Relaxed structures: In2Al2SbAs3

In In2Al2SbAs3, one Al atom in 8 (next to 1 As and 3 Sb) was replaced by Ga, Hg or Pb. All runs used one cell of 32 atoms, in which the atoms and the lattice relaxed.

Ga substituting for Al (next to 1 As and 3 Sb) in In2Al2SbAs3 (R3m), 1 in 8, relaxed in PBEsol (VASP):
{"group": "R3m", "cell": {"a": 8.496, "c": 41.596}, "sites": [["Al", "3a", 0, 0, 0.1857], ["Al", "9b", 0.0004, 0.5002, 0.9394], ["Al", "9b", 0.1667, 0.3335, 0.5191], ["As", "3a", 0, 0, 0.5022], ["As", "3a", 0, 0, 0.7499], ["As", "3a", 0, 0, 0.9975], ["As", "9b", 0, 0.5, 0.5022], ["As", "9b", 0.0001, 0.5001, 0.9983], ["As", "9b", 0.0003, 0.5002, 0.7498], ["Ga", "3a", 0, 0, 0.9385], ["In", "3a", 0, 0, 0.4384], ["In", "3a", 0, 0, 0.6867], ["In", "9b", 0.001, 0.5005, 0.6866], ["In", "9b", 0.1667, 0.3334, 0.7719], ["Sb", "3a", 0, 0, 0.2498], ["Sb", "9b", 0.1668, 0.3336, 0.5832]]}

Hg substituting for Al (next to 1 As and 3 Sb) in In2Al2SbAs3 (R3m), 1 in 8, spin-polarized, relaxed in PBEsol (VASP):
{"group": "R3m", "cell": {"a": 8.482, "c": 42.136}, "sites": [["Al", "3a", 0, 0, 0.1853], ["Al", "9b", 0.0018, 0.5009, 0.9401], ["Al", "9b", 0.0025, 0.5012, 0.1848], ["As", "3a", 0, 0, 0.0007], ["As", "3a", 0, 0, 0.5008], ["As", "3a", 0, 0, 0.7495], ["As", "9b", 0.0003, 0.5002, 0.5017], ["As", "9b", 0.0011, 0.5005, 0.9983], ["As", "9b", 0.1672, 0.3344, 0.0835], ["Hg", "3a", 0, 0, 0.9399], ["In", "3a", 0, 0, 0.4386], ["In", "3a", 0, 0, 0.6868], ["In", "9b", 0.0002, 0.5001, 0.6878], ["In", "9b", 0.0002, 0.5001, 0.4386], ["Sb", "3a", 0, 0, 0.2492], ["Sb", "9b", 0.0117, 0.5059, 0.2481]]}

Pb substituting for Al (next to 1 As and 3 Sb) in In2Al2SbAs3 (R3m), 1 in 8, relaxed in PBEsol (VASP):
{"group": "R3m", "cell": {"a": 8.562, "c": 41.986}, "sites": [["Al", "3a", 0, 0, 0.8151], ["Al", "9b", 0.1676, 0.3351, 0.1495], ["Al", "9b", 0.169, 0.3379, 0.3932], ["As", "3a", 0, 0, 0.25], ["As", "3a", 0, 0, 0.4989], ["As", "3a", 0, 0, 0.9968], ["As", "9b", 0.0001, 0.5, 0.4979], ["As", "9b", 0.0002, 0.5001, 0.0014], ["As", "9b", 0.0008, 0.5004, 0.2494], ["In", "3a", 0, 0, 0.3128], ["In", "3a", 0, 0, 0.5615], ["In", "9b", 0.0043, 0.5021, 0.312], ["In", "9b", 0.1667, 0.3335, 0.8948], ["Pb", "3a", 0, 0, 0.0617], ["Sb", "3a", 0, 0, 0.7508], ["Sb", "9b", 0.1805, 0.3609, 0.0858]]}
